Relaxed structures: Si2O3H2

In Si2O3H2, every Si atom was replaced by Ge or Sn. Each began in the structure of Si2O3H2, and the atoms and the lattice relaxed within its symmetry.

Si2O3H2 (R-3), relaxed in HSE06+D3 (VASP):
{"group": "R-3", "cell": {"a": 9.059, "c": 15.182}, "sites": [["H", "6c", 0, 0, 0.2261], ["H", "18f", 0.0112, 0.1747, 0.0755], ["O", "18f", 0.0148, 0.4126, 0.1633], ["O", "18f", 0.073, 0.8799, 0.6425], ["Si", "6c", 0, 0, 0.322], ["Si", "18f", 0.0141, 0.557, 0.226]]}

Si2O3H2 (R-3), relaxed in LDA (Quantum ESPRESSO):
{"group": "R-3", "cell": {"a": 8.716, "c": 14.541}, "sites": [["H", "6c", 0, 0, 0.2129], ["H", "18f", 0.0015, 0.154, 0.0715], ["O", "18f", 0.0026, 0.4093, 0.1566], ["O", "18f", 0.0912, 0.889, 0.6482], ["Si", "6c", 0, 0, 0.3141], ["Si", "18f", 0.003, 0.5517, 0.2286]]}

Ge2O3H2 (R-3), relaxed in HSE06+D3 (VASP) (doubtful: two programs disagree under rev-vdW-DF2):
{"group": "R-3", "cell": {"a": 9.18, "c": 16.067}, "sites": [["Ge", "6c", 0, 0, 0.3216], ["Ge", "18f", 0.0073, 0.5659, 0.2261], ["H", "6c", 0, 0, 0.2285], ["H", "18f", 0.0105, 0.8359, 0.9228], ["O", "18f", 0.0061, 0.5683, 0.8548], ["O", "18f", 0.0932, 0.2066, 0.6406]]}

Sn2O3H2 (R-3), unstable to distortion according to a learned potential, relaxed in HSE06+D3 (VASP):
{"group": "R-3", "cell": {"a": 9.486, "c": 15.632}, "sites": [["H", "6c", 0, 0, 0.1816], ["H", "18f", 0.0336, 0.8683, 0.9296], ["O", "18f", 0.0151, 0.5426, 0.8644], ["O", "18f", 0.0913, 0.2177, 0.6604], ["Sn", "6c", 0, 0, 0.2878], ["Sn", "18f", 0.0022, 0.4153, 0.7614]]}

Sn2O3H2 (R-3), unstable to distortion according to a learned potential, relaxed in rev-vdW-DF2 (VASP):
{"group": "R-3", "cell": {"a": 9.179, "c": 15.325}, "sites": [["H", "6c", 0, 0, 0.1637], ["H", "18f", 0.0275, 0.8823, 0.9304], ["O", "18f", 0.0168, 0.5212, 0.8694], ["O", "18f", 0.0848, 0.2246, 0.6673], ["Sn", "6c", 0, 0, 0.2727], ["Sn", "18f", 0.0037, 0.4001, 0.7544]]}

Sn2O3H2 (R-3), unstable to distortion according to a learned potential, relaxed in r2SCAN+D3(BJ) (VASP):
{"group": "R-3", "cell": {"a": 9.113, "c": 15.141}, "sites": [["H", "6c", 0, 0, 0.1641], ["H", "18f", 0.0332, 0.8844, 0.93], ["O", "18f", 0.0176, 0.5233, 0.8685], ["O", "18f", 0.0864, 0.2243, 0.6667], ["Sn", "6c", 0, 0, 0.2731], ["Sn", "18f", 0.0061, 0.4004, 0.7545]]}

Sn2O3H2 (R-3), unstable to distortion according to a learned potential, relaxed in LDA (Quantum ESPRESSO):
{"group": "R-3", "cell": {"a": 8.886, "c": 15.07}, "sites": [["H", "6c", 0, 0, 0.1544], ["H", "18f", 0.0236, 0.8917, 0.9336], ["O", "18f", 0.0191, 0.5189, 0.8691], ["O", "18f", 0.0813, 0.2247, 0.6688], ["Sn", "6c", 0, 0, 0.2653], ["Sn", "18f", 0.0063, 0.3986, 0.7517]]}
